Ti4AlGeN2 (P-6m2)

Ti4AlGeN2 was derived from Ti4GaGeN2 (P-6m2) by replacing Ga by Al.

Method
The geometry is from r2SCAN (500 eV cutoff) under symmetry constraints. Values from PBEsol follow a separate relaxation.

Computing times, on virtual CPUs of a shared AMD EPYC server
Method | k-points | One run
r2SCAN | 13×13×3 | 44 s on 1 CPU
PBEsol | 13×13×3 | 32 s on 1 CPU
r2SCAN+D3(BJ)-ATM | 13×13×3 | 24 s on 1 CPU
HSE06 | 11×11×3 | 42 s on 4 CPUs
PBEsol+DMFT (w2dynamics) | 20×20×4 | not given
One run is the wall time to compute the 8-atom cell from scratch, at fixed geometry with those k-points, plus any analysis of its bands, orbitals and charges, which differs between methods. DMFT's k-points and times are for primitive cells, which can have fewer atoms, and one run covers its bands and all the iterations of its loop.

The resistivity is only the part that phonons cause in a perfect, ordered crystal, by the Boltzmann equation with harmonic phonons and no thermal expansion. In tests, half of 74 compounds measured 1.1 to 2 times r2SCAN's value, or 1.2 to 2.1 times PBEsol's, in part from their defects. A quarter measured more, carbides often several times as much, and a few about a third less than was computed. The mean over directions is the inverse of the mean conductivity, and is near a polycrystal's value.

Properties
Property | Method and value
Formation energy (eV/atom) | r2SCAN gives −1.304, PBEsol gives −1.328
Volume per atom (Å³) | r2SCAN gives 12.88, PBEsol gives 12.66
Resistivity from phonons at 300 K (mean over directions), in μΩ cm | r2SCAN gives 22.3, PBEsol gives 19.6
Bulk modulus (GPa) | PBEsol gives 174

It has no band gap in r2SCAN, and the states at the Fermi level are mainly Ti d. It has none in HSE06 either. Dynamical mean-field theory (PBEsol+DMFT in w2dynamics; U = 4.6 eV and J = 0.57 eV on Ti d; a static U of 6 eV on N p) describes the paramagnet at 600 K. Such results depend on U and J, and some true Mott insulators stay metals. The paramagnet is a Fermi liquid. It has a mass enhancement of 1.2 and no large unscreened d moment.

Stability
At 0 K, r2SCAN finds no imaginary vibration in a supercell of 400 atoms.

Structure
data_Ti4AlGeN2
_symmetry_space_group_name_H-M 'P-6m2'
_symmetry_Int_Tables_number 187
_cell_length_a 2.993
_cell_length_b 2.993
_cell_length_c 13.286
_cell_angle_alpha 90
_cell_angle_beta 90
_cell_angle_gamma 120
loop_
_atom_site_label
_atom_site_fract_x
_atom_site_fract_y
_atom_site_fract_z
N1 0.3333 0.6667 0.255
Ti1 0.6667 0.3333 0.3435
Ti2 0 0 0.1683
Al1 0.6667 0.3333 0
Ge1 0 0 0.5